Trigonal Cu4MnFe3O8 from first principles

The starting structure is that of Cu4VFe3O8 (R-3m), with V replaced by Mn.

Method
VASP relaxed the atoms and the lattice in PBE+U, with PBE PAW potentials (O, Mn_pv, Fe_pv, Cu), a 520 eV cutoff, Gaussian smearing of 0.05 eV, U = 3.9 eV on Mn d, U = 5.3 eV on Fe d and 8×8×8 k-points along the computed cell's own vectors. r2SCAN was run once at that geometry, with no U, from the same starting spins. The spins are collinear and spin–orbit coupling is left out, so no moment has an orbital part. An atom's moment is the part within a sphere round it, so the atoms' moments needn't add up to the cell's. In a test, such moments on V to Ni lay typically 0.2 to 0.4 μB from measured ordered moments. In a test, a search of spin orders like the one below ended with antiparallel spins for three in four known antiferromagnets, and with parallel ones for seven in eight ferromagnets.

Computing times, on virtual CPUs of a shared Intel Xeon server
Method | k-points | Work | Runs | Total CPU time
PBE+U (VASP) | 8×8×8 | 1 cell of 16 atoms, relaxed | 7 | 18 h
r2SCAN (VASP) | 8×8×8 | 1 cell of 16 atoms, fixed geometry | 1 | 3.9 h
A total includes any relaxation, mostly from another method's geometry, and further runs for band edges, spin states, other properties or references, whose cells and meshes can differ.

In a metal, r2SCAN tends to overstate moments. The PBE+U formation energy is against the pure elements, each relaxed by the same method but with no U on Mn or Fe. It includes the fitted corrections of Wang et al. (2021) that the Materials Project uses: −0.687 eV for each O, −1.668 eV for each Mn and −2.256 eV for each Fe. In a test on known compounds, such values lay typically 0.05 eV per atom from measured enthalpies, and over 0.18 in one case of ten. It doesn't show whether the crystal is stable against other compounds.

Results
Property | Method and value
Net spin moment of the 16-atom cell | PBE+U gives 1.00 μB, r2SCAN gives 0.98 μB
Formation energy | PBE+U gives −1.370 eV/atom
Volume | PBE+U gives 11.89 Å³ per atom

In PBE+U the state given has antiparallel spins that don't cancel, and no gap or one of under 0.1 eV. Its spins started with sizes of 5 μB on Mn and 5 μB on Fe. The crystal was first relaxed from a start with parallel spins, and two other patterns of signs were then tried at that geometry. The lower lay 4 meV per atom of Fe or Mn below the first state, so it was relaxed in its turn and is the one given. The first had parallel spins, with a net moment of 19.00 μB for this cell. So small a difference leaves the true order open. The relaxation kept the symmetry of the atoms and their starting spins. Any distortions of under 0.02 Å were then averaged out.

Structure
The crystal is trigonal, R-3m (No. 166, hexagonal axes), with a = 3.089 Å, c = 69.046 Å. These and the sites are of the conventional cell, and the computed one has 16 atoms.

Element | Site | Position | Spin moment in PBE+U (μB) | Spin moment in r2SCAN (μB)
O | 6c | 0, 0, 0.1516 | 0.10 | 0.03
O | 6c | 0, 0, 0.4018 | 0.23 | 0.29
O | 6c | 0, 0, 0.3482 | −0.23 | −0.29
O | 6c | 0, 0, 0.0983 | 0.23 | 0.29
Mn | 3b | 0, 0, 1/2 | −4.15 | −3.92
Fe | 6c | 0, 0, 1/4 | 4.29 | 4.12
Fe | 3a | 0, 0, 0 | −4.29 | −4.12
Cu | 6c | 0, 0, 0.1251 | 0.10 | 0.08
Cu | 6c | 0, 0, 0.3750 | 0.00 | 0.00